Relaxed structures: Ag2GaAlO4

In Ag2GaAlO4, every O atom was replaced by S or Se. Each began in the structure of Ag2GaAlO4, and the atoms and the lattice relaxed within its symmetry.

Ag2GaAlS4 (I-4), relaxed in r2SCAN (our DFT code):
{"group": "I-4", "cell": {"a": 5.745, "c": 10.36}, "sites": [["Ag", "2a", 0, 0, 0], ["Ag", "2d", 0, 0.5, 0.75], ["Al", "2c", 0, 0.5, 0.25], ["Ga", "2b", 0, 0, 0.5], ["S", "8g", 0.2078, 0.2514, 0.3738]]}

Ag2GaAlSe4 (I-4), relaxed in r2SCAN (our DFT code):
{"group": "I-4", "cell": {"a": 6.011, "c": 10.956}, "sites": [["Ag", "2a", 0, 0, 0], ["Ag", "2d", 0, 0.5, 0.75], ["Al", "2c", 0, 0.5, 0.25], ["Ga", "2b", 0, 0, 0.5], ["Se", "8g", 0.2152, 0.251, 0.374]]}

Ag2GaAlSe4 (I-4), relaxed in LDA (SIESTA):
{"group": "I-4", "cell": {"a": 5.909, "c": 11.032}, "sites": [["Ag", "2a", 0, 0, 0], ["Ag", "2d", 0, 0.5, 0.75], ["Al", "2c", 0, 0.5, 0.25], ["Ga", "2b", 0, 0, 0.5], ["Se", "8g", 0.2226, 0.2513, 0.3739]]}
